Computed properties of HfZrRh2As2 (R3m)

HfZrRh2As2 was derived from HfZrRh2Sb2 (R3m) by replacing Sb by As.

Structure relaxed by r2SCAN in the program VASP. Also run on that structure: G0W0@r2SCAN (VASP).

Computing times, on virtual CPUs of a shared Intel Xeon server
Method | k-points | One run
r2SCAN (VASP) | 6×6×6 | 2.1 min on 1 CPU
rMGGAC (VASP) | 6×6×6 | 2.8 min on 1 CPU
LAK (VASP) | 6×6×6 | 3 min on 1 CPU
HSEsol (VASP) | 4×4×4 | 8.8 min on 8 CPUs
HSE06 (VASP) | 4×4×4 | 11 min on 8 CPUs
G0W0@r2SCAN (VASP) | 4×4×4 | 8.1 min on 16 CPUs
evGW0@r2SCAN (VASP) | 3×3×3 | 6.6 min on 16 CPUs
One run is the wall time to compute the 6-atom cell from scratch, at fixed geometry with those k-points, plus any analysis of its bands, orbitals and charges, which differs between methods. Semilocal runs correct the energies, forces and stresses of HSE06 (VASP) for a coarse k-mesh, and a single run's time leaves them out.

The G0W0@r2SCAN gap is rough, as its basis and k-mesh aren't fully converged. A mobility here is the drift mobility that phonons alone allow, with no impurities, defects or alloy disorder; a Hall mobility can be 0.6 to 2 times that. It is from the Boltzmann equation at the r2SCAN geometry, with bands fitted to a separate HSE06 run and spin–orbit coupling added. The phonons and couplings are PBEsol's, as the program for them takes no meta-GGA. The phonons are adjusted to match the speeds of sound and zone-centre vibrations of r2SCAN (VASP), and PBEsol's permittivity is lowered by a rule tuned to measured ones. In tests with r2SCAN the mobility was 0.7 to 1.2 times the highest measured one for the purest crystals (Si, Ge, GaAs and InP). Across 33 crystals this ratio was typically 1.3, as it was with PBEsol, and between 0.8 and 5 in four cases out of five. A change of under about 10% can be numerical.

The crystal is trigonal (R3m). Its primitive cell in extended XYZ format, in Å:
6
Lattice="4.2819 0 0 -2.141 -3.7082 0 0 2.4722 -6.9927" pbc="T T T"
Zr 0 -2.472 -3.494
Rh 0 0 -2.606
Rh 2.141 1.236 -6.129
As 0 0 -5.254
As 2.141 -1.236 -1.734
Hf 2.141 -1.236 -6.991

At 0 K, r2SCAN finds no imaginary vibration at the zone centre.

Property | Method and value
Band gap (eV) | r2SCAN gives 1.17, G0W0@r2SCAN gives 1.34
Formation energy (eV/atom) | r2SCAN gives −1.128
Volume per atom (Å³) | r2SCAN gives 18.51
Electron mobility at 300 K (mean over directions), in cm²/(V s) | r2SCAN gives 86.4

In r2SCAN the gap is direct; the valence edge is mainly Zr d and Hf d; the conduction edge is mainly As s and Rh s. The self-consistent evGW0@r2SCAN in the program VASP gives a band gap of 1.32 eV. All-electron WC in the program FLEUR disagrees on the band gap, giving 0.76 eV.